Relaxed structures: NaLi2AcP2

In NaLi2AcP2, a fraction x of the Ac atoms was replaced by Sc. Every composition used one cell of 12 atoms with 2 of these sites, and the atoms and the lattice relaxed.

NaLi2AcP2 (P-3m1), relaxed in HSEsol:
{"group": "P-3m1", "cell": {"a": 4.366, "c": 7.179}, "sites": [["Ac", "1b", 0, 0, 0.5], ["Li", "2d", "1/3", "2/3", 0.1448], ["Na", "1a", 0, 0, 0], ["P", "2d", "1/3", "2/3", 0.7594]]}

Na2Li4AcScP4 (C2/m), relaxed in PBEsol:
{"group": "C2/m", "cell": {"a": 15.667, "b": 4.228, "c": 7.343, "beta": 117.69}, "sites": [["Ac", "2a", 0, 0, 0], ["Li", "4i", 0.1658, 0, 0.5004], ["Li", "4i", 0.1661, 0.5, 0.9948], ["Na", "4i", 0.2467, 0.5, 0.7423], ["P", "4i", 0.1182, 0, 0.7699], ["P", "4i", 0.123, 0.5, 0.3048], ["Sc", "2d", 0, 0.5, 0.5]]}

Na2Li4AcScP4 (C2/m), relaxed in r2SCAN:
{"group": "C2/m", "cell": {"a": 15.814, "b": 4.259, "c": 7.399, "beta": 117.57}, "sites": [["Ac", "2d", 0, 0.5, 0.5], ["Li", "4i", 0.1663, 0.5, 0.0011], ["Li", "4i", 0.1689, 0, 0.4977], ["Na", "4i", 0.2463, 0, 0.2398], ["P", "4i", 0.1201, 0.5, 0.2723], ["P", "4i", 0.124, 0, 0.8059], ["Sc", "2a", 0, 0, 0]]}

Na2Li4AcScP4 (C2/m), relaxed in HSEsol:
{"group": "C2/m", "cell": {"a": 15.665, "b": 4.221, "c": 7.327, "beta": 117.64}, "sites": [["Ac", "2a", 0, 0, 0], ["Li", "4i", 0.1676, 0.5, 0.9967], ["Li", "4i", 0.1678, 0, 0.5019], ["Na", "4i", 0.2467, 0.5, 0.7423], ["P", "4i", 0.119, 0, 0.7704], ["P", "4i", 0.1235, 0.5, 0.3059], ["Sc", "2d", 0, 0.5, 0.5]]}

NaLi2ScP2 (P-3m1), relaxed in HSE06:
{"group": "P-3m1", "cell": {"a": 4.052, "c": 7.051}, "sites": [["Li", "2d", "1/3", "2/3", 0.2247], ["Na", "1a", 0, 0, 0], ["P", "2d", "1/3", "2/3", 0.713], ["Sc", "1b", 0, 0, 0.5]]}

NaLi2ScP2 (P-3m1), relaxed in HSEsol:
{"group": "P-3m1", "cell": {"a": 4.032, "c": 6.934}, "sites": [["Li", "2d", "1/3", "2/3", 0.2186], ["Na", "1a", 0, 0, 0], ["P", "2d", "1/3", "2/3", 0.7141], ["Sc", "1b", 0, 0, 0.5]]}
